Relaxed structures: AlTaO4

In AlTaO4, a fraction x of the Ta atoms was replaced by Nb. Every composition used one cell of 12 atoms with 2 of these sites, and the atoms and the lattice relaxed.

AlNbO4 (C2/m), relaxed in PBE (VASP):
{"group": "C2/m", "cell": {"a": 12.251, "b": 3.79, "c": 6.535, "beta": 107.8}, "sites": [["Al", "4i", 0.2017, 0, 0.8228], ["Nb", "4i", 0.1044, 0, 0.2367], ["O", "4i", 0.0566, 0, 0.861], ["O", "4i", 0.1403, 0, 0.5253], ["O", "4i", 0.1424, 0.5, 0.2047], ["O", "4i", 0.2373, 0.5, 0.8582]]}
